Relaxed structures: GeSe

Sheets with different numbers of (0001) layers were taken from layered GeSe, stacked as in the bulk. Each sheet stands free in vacuum, and its atoms and in-plane lattice relaxed.

A sheet of GeSe (R3m), 3 layers, relaxed in rev-vdW-DF2 (VASP):
6
Lattice="3.7582 0 0 -1.8791 3.2547 0 0 0 21.2939" pbc="T T F"
Se 0 2.17 6.004
Ge 1.879 1.085 7.393
Se 0 0 9.927
Ge 0 2.17 11.332
Se 1.879 1.085 13.9
Ge 0 0 15.324
